Relaxed structures: GaSe

The amount of Re in GaSe was varied, by putting it in place of one Ga atom (site 2 of 2) in cells of 28, 16 and 8 atoms. In each cell the atoms and the lattice relaxed.

GaSe (R3m), relaxed in LDA (GPAW):
{"group": "R3m", "cell": {"a": 3.726, "c": 23.483}, "sites": [["Ga", "3a", 0, 0, 0.0048], ["Ga", "3a", 0, 0, 0.902], ["Se", "3a", 0, 0, 0.5188], ["Se", "3a", 0, 0, 0.7212]]}

GaSe (R3m), relaxed in vdW-DF3-opt2 (Quantum ESPRESSO):
{"group": "R3m", "cell": {"a": 3.777, "c": 23.84}, "sites": [["Ga", "3a", 0, 0, 0.0978], ["Ga", "3a", 0, 0, 0.9954], ["Se", "3a", 0, 0, 0.2799], ["Se", "3a", 0, 0, 0.4801]]}

Re substituting for Ga (site 2 of 2) in GaSe (R3m), 7.14% Re, relaxed in r2SCAN+rVV10 (our DFT code):
{"group": "R3", "cell": {"a": 9.949, "c": 24.01}, "sites": [["Ga", "3a", 0, 0, 0.9937], ["Ga", "9b", 0.0438, 0.2344, 0.5712], ["Ga", "9b", 0.0481, 0.2377, 0.6723], ["Ga", "9b", 0.1423, 0.7137, 0.0058], ["Ga", "9b", 0.1451, 0.7124, 0.9047], ["Re", "3a", 0, 0, 0.8903], ["Se", "3a", 0, 0, 0.5211], ["Se", "3a", 0, 0, 0.7207], ["Se", "9b", 0.0468, 0.2377, 0.1886], ["Se", "9b", 0.0475, 0.2384, 0.3869], ["Se", "9b", 0.1393, 0.7152, 0.5209], ["Se", "9b", 0.1475, 0.7132, 0.7169]]}

Re substituting for Ga (site 2 of 2) in GaSe (R3m), 7.14% Re, relaxed in rVV10 (our DFT code):
{"group": "R3", "cell": {"a": 10.195, "c": 23.921}, "sites": [["Ga", "3a", 0, 0, 0.9922], ["Ga", "9b", 0.0434, 0.2345, 0.5702], ["Ga", "9b", 0.0484, 0.2383, 0.6738], ["Ga", "9b", 0.1423, 0.7139, 0.0076], ["Ga", "9b", 0.146, 0.7132, 0.9041], ["Re", "3a", 0, 0, 0.8869], ["Se", "3a", 0, 0, 0.5189], ["Se", "3a", 0, 0, 0.7228], ["Se", "9b", 0.0476, 0.2376, 0.1865], ["Se", "9b", 0.0479, 0.2386, 0.3897], ["Se", "9b", 0.1405, 0.7146, 0.5184], ["Se", "9b", 0.1489, 0.7129, 0.7187]]}

Re substituting for Ga (site 2 of 2) in GaSe (R3m), 7.14% Re, relaxed in LDA (SIESTA):
{"group": "R3", "cell": {"a": 9.896, "c": 23.116}, "sites": [["Ga", "3a", 0, 0, 0.0099], ["Ga", "9b", 0.0455, 0.8123, 0.7624], ["Ga", "9b", 0.047, 0.8088, 0.6586], ["Ga", "9b", 0.1427, 0.432, 0.0961], ["Ga", "9b", 0.1437, 0.4282, 0.9922], ["Re", "3a", 0, 0, 0.1156], ["Se", "3a", 0, 0, 0.2745], ["Se", "3a", 0, 0, 0.4828], ["Se", "9b", 0.0454, 0.8174, 0.9465], ["Se", "9b", 0.0483, 0.8034, 0.1507], ["Se", "9b", 0.1422, 0.429, 0.4819], ["Se", "9b", 0.1425, 0.4281, 0.2748]]}

Re substituting for Ga (site 2 of 2) in GaSe (R3m), 12.5% Re, spin-polarized, relaxed in r2SCAN+rVV10 (our DFT code) (doubtful: the run may have ended in a false, metastable or unconverged electronic or spin state):
{"group": "R3m", "cell": {"a": 7.54, "c": 23.808}, "sites": [["Ga", "3a", 0, 0, 0.0054], ["Ga", "9b", 0.0044, 0.5022, 0.0942], ["Ga", "9b", 0.1676, 0.3353, 0.3258], ["Re", "3a", 0, 0, 0.1101], ["Se", "3a", 0, 0, 0.2786], ["Se", "3a", 0, 0, 0.4778], ["Se", "9b", 0.0058, 0.5029, 0.479], ["Se", "9b", 0.171, 0.3421, 0.6146]]}

Re substituting for Ga (site 2 of 2) in GaSe (R3m), 12.5% Re, spin-polarized, relaxed in rVV10 (our DFT code) (doubtful: the run may have ended in a false, metastable or unconverged electronic or spin state):
{"group": "R3m", "cell": {"a": 7.733, "c": 23.719}, "sites": [["Ga", "3a", 0, 0, 0.9937], ["Ga", "9b", 0.0024, 0.5012, 0.0094], ["Ga", "9b", 0.169, 0.338, 0.2384], ["Re", "3a", 0, 0, 0.8869], ["Se", "3a", 0, 0, 0.5204], ["Se", "3a", 0, 0, 0.724], ["Se", "9b", 0.0105, 0.5052, 0.7209], ["Se", "9b", 0.1684, 0.3367, 0.8521]]}

Re substituting for Ga (site 2 of 2) in GaSe (R3m), 12.5% Re, spin-polarized, relaxed in LDA (GPAW) (doubtful: the run may have ended in a false, metastable or unconverged electronic or spin state):
{"group": "R3m", "cell": {"a": 7.478, "c": 23.077}, "sites": [["Ga", "3a", 0, 0, 0.9937], ["Ga", "9b", 0.0021, 0.501, 0.0092], ["Ga", "9b", 0.1691, 0.3383, 0.2384], ["Re", "3a", 0, 0, 0.8868], ["Se", "3a", 0, 0, 0.5191], ["Se", "3a", 0, 0, 0.7251], ["Se", "9b", 0.0119, 0.5059, 0.7218], ["Se", "9b", 0.169, 0.3381, 0.8514]]}

Re substituting for Ga (site 2 of 2) in GaSe (R3m), 25% Re, relaxed in r2SCAN+rVV10 (our DFT code):
8
Lattice="1.8477 -3.2002 0 -1.8477 -3.2002 0 -1.8477 1.0667 -16.1054" pbc="T T T"
Ga 0 -2.133 -16.012
Se -1.848 -1.067 -14.807
Se -1.848 -3.2 -11.576
Ga -1.848 -1.067 -10.398
Ga 0 -4.267 -7.969
Se -1.848 -3.2 -6.775
Se 0 -2.133 -3.486
Re -1.848 -3.2 -2.411

Re substituting for Ga (site 2 of 2) in GaSe (R3m), 25% Re, relaxed in rVV10 (our DFT code):
8
Lattice="1.8958 -3.2836 0 -1.8958 -3.2836 0 -1.8958 1.0945 -16.0413" pbc="T T T"
Ga 0 -2.189 -15.932
Se -1.896 -1.095 -14.704
Se -1.896 -3.284 -11.585
Ga -1.896 -1.095 -10.388
Ga 0 -4.378 -7.912
Se -1.896 -3.284 -6.699
Se 0 -2.189 -3.491
Re -1.896 -3.284 -2.432

Re substituting for Ga (site 2 of 2) in GaSe (R3m), 25% Re, relaxed in vdW-DF3-opt2 (Quantum ESPRESSO):
8
Lattice="1.8522 -3.2081 0 -1.8522 -3.2081 0 -1.8522 1.0694 -15.9856" pbc="T T T"
Ga 0 -2.139 -15.876
Se -1.852 -1.069 -14.654
Se -1.852 -3.208 -11.535
Ga -1.852 -1.069 -10.34
Ga 0 -4.278 -7.902
Se -1.852 -3.208 -6.691
Se 0 -2.139 -3.49
Re -1.852 -3.208 -2.399

Re substituting for Ga (site 2 of 2) in GaSe (R3m), 25% Re, relaxed in LDA (SIESTA):
8
Lattice="1.8196 -3.1516 0 -1.8196 -3.1516 0 -1.8196 1.0505 -15.6804" pbc="T T T"
Ga 0 -2.101 -15.543
Se -1.82 -1.051 -14.295
Se -1.82 -3.152 -11.38
Ga -1.82 -1.051 -10.157
Ga 0 -4.202 -7.754
Se -1.82 -3.152 -6.517
Se 0 -2.101 -3.511
Re -1.82 -3.152 -2.339
